Relaxed structures: Mo3Os

One point defect at a time was put into Mo3Os: Mo vacancy; Os-on-Mo antisite; O interstitial. The perfect cell has 32 atoms. Its lattice was held, and the atoms relaxed.

Mo3Os (Pm-3n), relaxed in r2SCAN:
{"group": "Pm-3n", "cell": {"a": 4.969}, "sites": [["Mo", "6c", 0, 0.5, 0.25], ["Os", "2a", 0, 0, 0]]}

Mo3Os (Pm-3n), relaxed in r2SCAN+D3(BJ)-ATM:
{"group": "Pm-3n", "cell": {"a": 4.959}, "sites": [["Mo", "6c", 0, 0.5, 0.25], ["Os", "2a", 0, 0, 0]]}

A neutral Mo vacancy in Mo3Os (Pm-3n), 32-atom cell, relaxed in r2SCAN:
{"group": "I-4m2", "cell": {"a": 9.937, "c": 9.937}, "sites": [["Mo", "2a", 0, 0, 0], ["Mo", "2b", 0, 0, 0.5], ["Mo", "2d", 0, 0.5, 0.75], ["Mo", "4e", 0, 0, 0.2488], ["Mo", "4f", 0, 0.5, 0.0145], ["Mo", "16j", 0.1242, 0.2525, 0.6239], ["Mo", "16j", 0.1244, 0.2524, 0.1295], ["Os", "8i", 0, 0.2489, 0.8774], ["Os", "8i", 0, 0.2514, 0.3715]]}

A neutral Mo vacancy in Mo3Os (Pm-3n), 32-atom cell, relaxed in PBEsol:
{"group": "I-4m2", "cell": {"a": 9.884, "c": 9.884}, "sites": [["Mo", "2b", 0, 0, 0.5], ["Mo", "2c", 0, 0.5, 0.25], ["Mo", "2d", 0, 0.5, 0.75], ["Mo", "4e", 0, 0, 0.2349], ["Mo", "4f", 0, 0.5, 0.5012], ["Mo", "16j", 0.1242, 0.2475, 0.3739], ["Mo", "16j", 0.1246, 0.2478, 0.8793], ["Os", "8i", 0, 0.2488, 0.1212], ["Os", "8i", 0, 0.2508, 0.6277]]}

A neutral Mo vacancy in Mo3Os (Pm-3n), 32-atom cell, relaxed in r2SCAN+D3(BJ)-ATM:
{"group": "I-4m2", "cell": {"a": 9.918, "c": 9.918}, "sites": [["Mo", "2a", 0, 0, 0], ["Mo", "2b", 0, 0, 0.5], ["Mo", "2d", 0, 0.5, 0.75], ["Mo", "4e", 0, 0, 0.2488], ["Mo", "4f", 0, 0.5, 0.0149], ["Mo", "16j", 0.1242, 0.2524, 0.6239], ["Mo", "16j", 0.1244, 0.2524, 0.1294], ["Os", "8i", 0, 0.2491, 0.8774], ["Os", "8i", 0, 0.2514, 0.3714]]}

A neutral Os-on-Mo antisite in Mo3Os (Pm-3n), 32-atom cell, relaxed in r2SCAN:
{"group": "I-4m2", "cell": {"a": 9.937, "c": 9.937}, "sites": [["Mo", "2a", 0, 0, 0], ["Mo", "2b", 0, 0, 0.5], ["Mo", "2d", 0, 0.5, 0.75], ["Mo", "4e", 0, 0, 0.2496], ["Mo", "4f", 0, 0.5, 0.5018], ["Mo", "16j", 0.1251, 0.2508, 0.6259], ["Mo", "16j", 0.1252, 0.2534, 0.1253], ["Os", "2c", 0, 0.5, 0.25], ["Os", "8i", 0, 0.2475, 0.3762], ["Os", "8i", 0, 0.2486, 0.8747]]}

A neutral Os-on-Mo antisite in Mo3Os (Pm-3n), 32-atom cell, relaxed in PBEsol:
{"group": "I-4m2", "cell": {"a": 9.884, "c": 9.884}, "sites": [["Mo", "2a", 0, 0, 0], ["Mo", "2b", 0, 0, 0.5], ["Mo", "2d", 0, 0.5, 0.75], ["Mo", "4e", 0, 0, 0.2497], ["Mo", "4f", 0, 0.5, 0.5021], ["Mo", "16j", 0.1251, 0.2507, 0.6259], ["Mo", "16j", 0.1251, 0.2533, 0.1252], ["Os", "2c", 0, 0.5, 0.25], ["Os", "8i", 0, 0.2479, 0.376], ["Os", "8i", 0, 0.2485, 0.8748]]}

A neutral Os-on-Mo antisite in Mo3Os (Pm-3n), 32-atom cell, relaxed in r2SCAN+D3(BJ)-ATM:
{"group": "I-4m2", "cell": {"a": 9.918, "c": 9.918}, "sites": [["Mo", "2a", 0, 0, 0], ["Mo", "2b", 0, 0, 0.5], ["Mo", "2d", 0, 0.5, 0.75], ["Mo", "4e", 0, 0, 0.2497], ["Mo", "4f", 0, 0.5, 0.5019], ["Mo", "16j", 0.1251, 0.2508, 0.6259], ["Mo", "16j", 0.1252, 0.2534, 0.1252], ["Os", "2c", 0, 0.5, 0.25], ["Os", "8i", 0, 0.2476, 0.3761], ["Os", "8i", 0, 0.2486, 0.8747]]}

A neutral O interstitial in Mo3Os (Pm-3n), 32-atom cell, relaxed in r2SCAN:
{"group": "R3", "cell": {"a": 14.054, "c": 8.606}, "sites": [["Mo", "9b", 0, 0.6271, 0.7513], ["Mo", "9b", 0, 0.8783, 0.2513], ["Mo", "9b", 0, 0.1411, 0.7513], ["Mo", "9b", 0, 0.3771, 0.2513], ["Mo", "9b", 0.0391, 0.8316, 0.5815], ["Mo", "9b", 0.0445, 0.2121, 0.0863], ["Mo", "9b", 0.165, 0.7058, 0.5877], ["Mo", "9b", 0.1657, 0.4545, 0.0828], ["O", "3a", 0, 0, 0.7511], ["Os", "3a", 0, 0, 0.0034], ["Os", "3a", 0, 0, 0.4991], ["Os", "9b", 0.0038, 0.5029, 0.0031], ["Os", "9b", 0.1676, 0.8304, 0.8327]]}

A neutral O interstitial in Mo3Os (Pm-3n), 32-atom cell, relaxed in PBEsol:
{"group": "R3", "cell": {"a": 13.978, "c": 8.56}, "sites": [["Mo", "9b", 0, 0.8782, 0.2513], ["Mo", "9b", 0, 0.1411, 0.7513], ["Mo", "9b", 0, 0.3765, 0.2513], ["Mo", "9b", 0.0392, 0.8316, 0.5823], ["Mo", "9b", 0.0399, 0.7065, 0.0846], ["Mo", "9b", 0.0444, 0.2118, 0.086], ["Mo", "9b", 0.1649, 0.7058, 0.5869], ["Mo", "9b", 0.1659, 0.4549, 0.0831], ["O", "3a", 0, 0, 0.7511], ["Os", "3a", 0, 0, 0.0027], ["Os", "3a", 0, 0, 0.4999], ["Os", "9b", 0.004, 0.5029, 0.0031], ["Os", "9b", 0.1678, 0.8305, 0.8327]]}

A neutral O interstitial in Mo3Os (Pm-3n), 32-atom cell, relaxed in r2SCAN+D3(BJ)-ATM:
{"group": "R3", "cell": {"a": 14.026, "c": 8.589}, "sites": [["Mo", "9b", 0, 0.627, 0.7513], ["Mo", "9b", 0, 0.1412, 0.7513], ["Mo", "9b", 0, 0.8783, 0.2513], ["Mo", "9b", 0, 0.377, 0.2513], ["Mo", "9b", 0.0391, 0.8316, 0.5817], ["Mo", "9b", 0.0445, 0.2121, 0.0863], ["Mo", "9b", 0.165, 0.7058, 0.5875], ["Mo", "9b", 0.1658, 0.4546, 0.0829], ["O", "3a", 0, 0, 0.7511], ["Os", "3a", 0, 0, 0.0032], ["Os", "3a", 0, 0, 0.4993], ["Os", "9b", 0.0039, 0.503, 0.0032], ["Os", "9b", 0.1676, 0.8304, 0.8327]]}
